Relaxed structures: Pd3Ni3GeSi2

In Pd3Ni3GeSi2, one Si atom in 6 was replaced by Co, Ga or Sb. All runs used one cell of 27 atoms, in which the atoms and the lattice relaxed.

Pd3Ni3GeSi2 (P31m), relaxed in PBEsol (VASP):
{"group": "P31m", "cell": {"a": 6.106, "c": 3.517}, "sites": [["Ge", "1a", 0, 0, 0.5001], ["Ni", "3c", 0, 0.259, 0.0001], ["Pd", "3c", 0, 0.5917, 0.5], ["Si", "2b", "1/3", "2/3", 0.9998]]}

Co substituting for Si in Pd3Ni3GeSi2 (P31m), 1 in 6, spin-polarized, relaxed in PBEsol (VASP):
{"group": "R3", "cell": {"a": 10.618, "c": 10.486}, "sites": [["Co", "3a", 0, 0, 0.3268], ["Ge", "9b", 0.0039, 0.3365, 0.5002], ["Ni", "9b", 0.0847, 0.5037, 0.9995], ["Ni", "9b", 0.0848, 0.2457, 0.0036], ["Ni", "9b", 0.0863, 0.245, 0.6641], ["Pd", "9b", 0.1869, 0.7304, 0.8325], ["Pd", "9b", 0.1898, 0.1313, 0.8351], ["Pd", "9b", 0.1934, 0.7295, 0.1656], ["Si", "3a", 0, 0, 0.0148], ["Si", "3a", 0, 0, 0.6571], ["Si", "9b", 0.0002, 0.6652, 0.9999]]}

Ga substituting for Si in Pd3Ni3GeSi2 (P31m), 1 in 6, relaxed in PBEsol (VASP):
{"group": "R3", "cell": {"a": 10.647, "c": 10.482}, "sites": [["Ga", "3a", 0, 0, 0.6651], ["Ge", "9b", 0.0023, 0.3355, 0.8335], ["Ni", "9b", 0.078, 0.5022, 0.3334], ["Ni", "9b", 0.0853, 0.2456, 0.3356], ["Ni", "9b", 0.0868, 0.2457, 0.998], ["Pd", "9b", 0.1907, 0.7299, 0.1663], ["Pd", "9b", 0.1918, 0.1323, 0.1676], ["Pd", "9b", 0.193, 0.7292, 0.4994], ["Si", "3a", 0, 0, 0.341], ["Si", "3a", 0, 0, 0.993], ["Si", "9b", 0.0001, 0.6662, 0.6665]]}

Sb substituting for Si in Pd3Ni3GeSi2 (P31m), 1 in 6, relaxed in PBEsol (VASP):
{"group": "R3", "cell": {"a": 10.7, "c": 10.604}, "sites": [["Ge", "9b", 0.0035, 0.3368, 0.8339], ["Ni", "9b", 0.0741, 0.4999, 0.3344], ["Ni", "9b", 0.0834, 0.2447, 0.3355], ["Ni", "9b", 0.0847, 0.2442, 0.998], ["Pd", "9b", 0.1854, 0.7316, 0.1615], ["Pd", "9b", 0.1879, 0.7306, 0.5037], ["Pd", "9b", 0.1925, 0.1334, 0.1679], ["Sb", "3a", 0, 0, 0.6653], ["Si", "3a", 0, 0, 0.3368], ["Si", "3a", 0, 0, 0.996], ["Si", "9b", 0.002, 0.6675, 0.9991]]}
